Relaxed structures: Bi6O8S

In Bi6O8S, a fraction x of the Bi atoms was replaced by Sb. Every composition used one cell of 15 atoms with 6 of these sites, and the atoms and the lattice relaxed.

Bi6O8S (R-3), relaxed in optPBE-vdW (VASP):
{"group": "R-3", "cell": {"a": 6.863, "c": 20.286}, "sites": [["Bi", "18f", 0.008, 0.6895, 0.4244], ["O", "6c", 0, 0, 0.3807], ["O", "18f", 0.0263, 0.3863, 0.7965], ["S", "3a", 0, 0, 0]]}

Bi6O8S (R-3), relaxed in LDA (CP2K):
{"group": "R-3", "cell": {"a": 6.701, "c": 19.835}, "sites": [["Bi", "18f", 0.0082, 0.6539, 0.0902], ["O", "6c", 0, 0, 0.3813], ["O", "18f", 0.0263, 0.3015, 0.13], ["S", "3a", 0, 0, 0]]}

Bi5SbO8S (P1), relaxed in optPBE-vdW (VASP):
15
Lattice="3.4994 1.9963 6.801 -3.4047 2.0225 6.7461 0.07 -4.0073 6.7705" pbc="T T T"
S -3.363 1.904 6.878
O 0.111 0.016 7.741
Bi -2.013 -0.085 8.616
Bi 1.245 -1.784 8.671
Bi 1.042 1.93 8.674
O -0.71 -2.049 9.44
O -1.246 1.757 9.434
O 2.14 0.293 9.581
O 1.733 -1.915 10.937
O -2.395 -0.38 10.879
O 0.925 2.432 10.876
Sb 2.23 -0.078 11.647
Bi -1.11 -1.911 11.686
Bi -1.01 1.943 11.701
O 0.169 0.029 12.209

Bi5SbO8S (P1), relaxed in r2SCAN (our DFT code):
15
Lattice="3.5097 1.8996 6.8958 -3.3904 1.9398 6.8235 0.0941 -4.0841 6.9313" pbc="T T T"
S -3.315 1.775 6.985
O 0.119 -0.153 8.408
Bi -2.068 -0.113 8.833
Bi 1.221 -2.085 8.9
Bi 1.211 1.782 8.857
O -1.486 1.743 9.621
O -0.652 -2.478 9.693
O 2.442 0.356 9.8
O -2.354 -0.551 11.03
O 0.852 2.375 10.96
O 1.815 -1.983 11.074
Sb 2.238 -0.173 11.735
Bi -1.094 -2.032 11.795
Bi -1.007 1.824 11.76
O 0.181 -0.062 11.927

Bi2Sb4O8S (P-1), relaxed in optPBE-vdW (VASP):
{"group": "P-1", "cell": {"a": 6.751, "b": 7.006, "c": 7.835, "alpha": 92.23, "beta": 114.84, "gamma": 118.64}, "sites": [["Bi", "2i", 0.1437, 0.9024, 0.719], ["O", "2i", 0.0243, 0.8711, 0.3962], ["O", "2i", 0.1619, 0.5727, 0.7572], ["O", "2i", 0.2546, 0.3743, 0.412], ["O", "2i", 0.4325, 0.8231, 0.5881], ["S", "1a", 0, 0, 0], ["Sb", "2i", 0.1622, 0.7316, 0.2877], ["Sb", "2i", 0.4702, 0.5833, 0.7063]]}

Bi2Sb4O8S (P-1), relaxed in r2SCAN (our DFT code):
{"group": "P-1", "cell": {"a": 6.684, "b": 7.007, "c": 7.76, "alpha": 92.97, "beta": 113.26, "gamma": 118.06}, "sites": [["Bi", "2i", 0.1255, 0.9007, 0.7154], ["O", "2i", 0.0339, 0.8804, 0.398], ["O", "2i", 0.1379, 0.5573, 0.7336], ["O", "2i", 0.2592, 0.3703, 0.4192], ["O", "2i", 0.425, 0.8157, 0.5813], ["S", "1a", 0, 0, 0], ["Sb", "2i", 0.1675, 0.7333, 0.2931], ["Sb", "2i", 0.4511, 0.5791, 0.6983]]}

Bi2Sb4O8S (P-1), relaxed in LDA (CP2K):
{"group": "P-1", "cell": {"a": 6.645, "b": 6.703, "c": 7.632, "alpha": 115.58, "beta": 90.61, "gamma": 119.32}, "sites": [["Bi", "2i", 0.2524, 0.8172, 0.7249], ["O", "2i", 0.1373, 0.9825, 0.5972], ["O", "2i", 0.1546, 0.5283, 0.3994], ["O", "2i", 0.3848, 0.2415, 0.402], ["O", "2i", 0.4014, 0.8155, 0.2372], ["S", "1a", 0, 0, 0], ["Sb", "2i", 0.1016, 0.8624, 0.2882], ["Sb", "2i", 0.429, 0.542, 0.2862]]}

BiSb5O8S (P1), relaxed in optPBE-vdW (VASP):
15
Lattice="3.3854 1.9977 6.7667 -3.4079 2.0069 6.7742 -0.0038 -3.9908 6.7664" pbc="T T T"
O -0.02 -0.031 8.64
Sb 1.012 -1.904 8.736
Sb -2.174 0.063 8.746
Sb 1.143 1.935 8.761
O -0.792 -2.486 9.41
O 2.423 0.581 9.513
O -1.681 1.862 9.519
O 1.569 -1.784 10.749
O -2.43 -0.52 10.74
O 0.691 2.413 10.732
Sb 2.212 -0.046 11.548
Sb -1.069 1.878 11.577
Bi -1.127 -1.941 11.675
O 0.004 0.098 11.943
S 0.028 -0.009 20.168

Sb6O8S (R-3), relaxed in optPBE-vdW (VASP):
{"group": "R-3", "cell": {"a": 6.811, "c": 20.064}, "sites": [["O", "6c", 0, 0, 0.42], ["O", "18f", 0.0238, 0.7603, 0.1359], ["S", "3a", 0, 0, 0], ["Sb", "18f", 0.0062, 0.6819, 0.5704]]}

Sb6O8S (R-3), relaxed in r2SCAN (our DFT code):
{"group": "R-3", "cell": {"a": 6.733, "c": 19.913}, "sites": [["O", "6c", 0, 0, 0.4241], ["O", "18f", 0.0248, 0.7643, 0.1369], ["S", "3a", 0, 0, 0], ["Sb", "18f", 0.0074, 0.6827, 0.5697]]}

Sb6O8S (R-3), relaxed in LDA (CP2K):
{"group": "R-3", "cell": {"a": 6.648, "c": 19.56}, "sites": [["O", "6c", 0, 0, 0.4183], ["O", "18f", 0.0213, 0.2649, 0.1344], ["S", "3a", 0, 0, 0], ["Sb", "18f", 0.001, 0.3249, 0.5719]]}
